NaAg3C2O6 (P-3m1)

NaAg3C2O6 was derived from Na2CO3 (P63/mmc) by replacing 75% of the Na by Ag in an ordered pattern.

How was it computed?
We optimised the atoms and lattice with plane-wave r2SCAN in VASP, keeping the symmetry. We then ran the hybrid HSE03 (VASP) on the result. For comparison we relaxed it with PBE (GPAW).

Computing times, on virtual CPUs of a shared server
Method | k-points | One run
r2SCAN (VASP) | 5×5×4 | not given
PBE (GPAW) | 5×5×4 | 3.2 min on 2 CPUs
HSE03 (VASP) | 3×3×2 | not given
One run is the wall time to compute the 12-atom cell from scratch, at fixed geometry with those k-points, plus any analysis of its bands, orbitals and charges, which differs between methods.

A machine-learned potential finds that this structure, once disturbed, distorts and gains at least 56 meV per atom. The HSE03 k-mesh misses a band edge, which was reached by a step of 0.14 eV along the r2SCAN bands. The formation energy's elemental references include diamond-cubic C.

What does the calculation predict?
Method | Band gap (eV) | Formation energy (eV/atom) | Volume per atom (Å³) | Harmonic-mean electron mass (m_e)
r2SCAN | 1.14 | −1.067 | 12.82 | 0.505
HSE03 | 2.13 | n/a | n/a | n/a
PBE | 0.65 | −0.938 | 13.69 | 0.488

In r2SCAN the gap is indirect; the valence edge is mainly O p and Ag d.

What is known of its stability?
At 0 K, the machine-learned potential MACE-MPA-0+D3(BJ) finds it unstable, with imaginary vibration at the zone centre (down to 197i cm⁻¹).

Where are the atoms?
The crystal is trigonal (P-3m1). Its primitive cell in extended XYZ format, in Å:
12
Lattice="5.1709 0 0 -2.5855 4.4781 0 0 0 6.6432" pbc="T T T"
C 2.585 1.493 1.761
C 0 2.985 4.882
O 2.585 2.784 1.767
O 0 1.694 4.876
O -1.118 3.631 4.876
O 1.467 0.847 1.767
O 3.704 0.847 1.767
O 1.118 3.631 4.876
Ag 0 2.985 1.616
Ag 2.585 1.493 5.028
Ag 0 0 0
Na 0 0 3.322